Relaxed structures: SrVO3

Biaxial strain was applied to SrVO3 in the (110) plane. Positive strain is tensile. The atoms and the rest of the lattice relaxed, so that the only stress is the imposed one.

SrVO3 (Pm-3m), spin-polarized, unstable to distortion according to a learned potential, relaxed in PBE (GPAW):
{"group": "Pm-3m", "cell": {"a": 3.872}, "sites": [["O", "3c", 0, 0.5, 0.5], ["Sr", "1a", 0, 0, 0], ["V", "1b", 0.5, 0.5, 0.5]]}

SrVO3 (Pm-3m), -0.5% biaxial strain in the (110) plane, spin-polarized, relaxed in PBE (GPAW):
{"group": "Cmmm", "cell": {"a": 5.449, "b": 5.494, "c": 3.853}, "sites": [["O", "2b", 0, 0.5, 0], ["O", "4f", 0.25, 0.25, 0.5], ["Sr", "2a", 0, 0, 0], ["V", "2c", 0, 0.5, 0.5]]}

SrVO3 (Pm-3m), -1% biaxial strain in the (110) plane, spin-polarized, relaxed in PBE (GPAW):
{"group": "Cmmm", "cell": {"a": 5.421, "b": 5.512, "c": 3.833}, "sites": [["O", "2b", 0, 0.5, 0], ["O", "4f", 0.25, 0.25, 0.5], ["Sr", "2a", 0, 0, 0], ["V", "2c", 0, 0.5, 0.5]]}

SrVO3 (Pm-3m), -1.5% biaxial strain in the (110) plane, spin-polarized, relaxed in PBE (GPAW):
{"group": "Cmmm", "cell": {"a": 5.394, "b": 5.53, "c": 3.814}, "sites": [["O", "2b", 0, 0.5, 0], ["O", "4f", 0.25, 0.25, 0.5], ["Sr", "2a", 0, 0, 0], ["V", "2c", 0, 0.5, 0.5]]}

SrVO3 (Pm-3m), -1.5% biaxial strain in the (110) plane, other dimensions held, spin-polarized, relaxed in PBE (GPAW):
{"group": "Cmmm", "cell": {"a": 5.394, "b": 5.476, "c": 3.814}, "sites": [["O", "2b", 0, 0.5, 0], ["O", "4f", 0.25, 0.25, 0.5], ["Sr", "2a", 0, 0, 0], ["V", "2c", 0, 0.5, 0.5]]}
